Trigonal HfSn2S5Se from first principles

This crystal was modelled from NbSn2S5Se (P3m1; itself made from SnS2 by substitution) by replacing Nb by Hf.

Method
The geometry is from r2SCAN+D3(BJ) (VASP, 450 eV cutoff) under symmetry constraints. Single-point runs followed with LDA (GPAW). Values from PBE+D3(BJ) (VASP) follow a separate relaxation.

Computing times, on virtual CPUs of a shared server
Method | k-points | One run
r2SCAN+D3(BJ) (VASP) | 9×9×2 | not given
r2SCAN+D3(BJ) (GPAW) | 9×9×2 | 5.6 min on 8 CPUs
PBE+D3(BJ) (VASP) | 9×9×2 | not given
LDA (GPAW) | 9×9×2 | 2.6 min on 2 CPUs
r2SCAN+rVV10 (VASP) | 9×9×2 | not given
One run is the wall time to compute the 9-atom cell from scratch, at fixed geometry with those k-points, plus any analysis of its bands, orbitals and charges, which differs between methods.

The formation energy's elemental references include the S8 molecule.

Structure
{"space_group": "P3m1 (No. 156)", "abc_angstrom": [3.672, 3.672, 17.92], "angles": [90, 90, 120], "sites": [["S", "1b", 0.3333, 0.6667, 0.0797], ["S", "1c", 0.6667, 0.3333, 0.2475], ["S", "1b", 0.3333, 0.6667, 0.4102], ["S", "1b", 0.3333, 0.6667, 0.7548], ["S", "1c", 0.6667, 0.3333, 0.9223], ["Se", "1c", 0.6667, 0.3333, 0.5828], ["Hf", "1a", 0, 0, 0.0009], ["Sn", "1a", 0, 0, 0.3287], ["Sn", "1a", 0, 0, 0.6731]]}

Properties
Property | r2SCAN+D3(BJ) | PBE+D3(BJ) | LDA
Band gap (eV) | 1.07 | 0.63 | 0.61
Formation energy (eV/atom) | −0.987 | −0.881 | n/a
Volume per atom (Å³) | 23.25 | 22.72 | n/a
Harmonic-mean electron mass (m_e) | 0.495 | 0.479 | n/a
Harmonic-mean hole mass (m_e) | 0.56 | 0.53 | n/a

In r2SCAN+D3(BJ) the gap is indirect; the valence edge is mainly Se p; the conduction edge is mainly Sn s, S p and Hf d.